Relaxed structures: FePt

Films of FePt with (11-20) faces were cut to different thicknesses. Each has the bulk's composition, and bare surfaces. Indices refer to the conventional cell of the ordered crystal (R-3m). On the cubic axes of the simpler crystal in which Fe and Pt aren't told apart, (11-20) is of the type {110}. The in-plane lattice was held at the bulk's, and all atoms relaxed.

The (11-20) surface of FePt (R-3m), 9.4 Å film, spin-polarized, relaxed in PBEsol (Quantum ESPRESSO):
14
Lattice="4.5893 -0.0002 0 -1.5723 4.3793 0 0 0 21.0619" pbc="T T F"
Pt 2.295 0 6.571
Fe -0.786 2.19 6.711
Fe 0 0 7.844
Pt 1.508 2.19 7.775
Pt 2.295 0 9.211
Fe -0.786 2.19 9.188
Fe 0 0 10.531
Pt 1.508 2.19 10.531
Pt 2.295 0 11.851
Fe -0.786 2.19 11.874
Fe 0 0 13.218
Pt 1.508 2.19 13.286
Fe -0.786 2.19 14.351
Pt 2.295 0 14.491
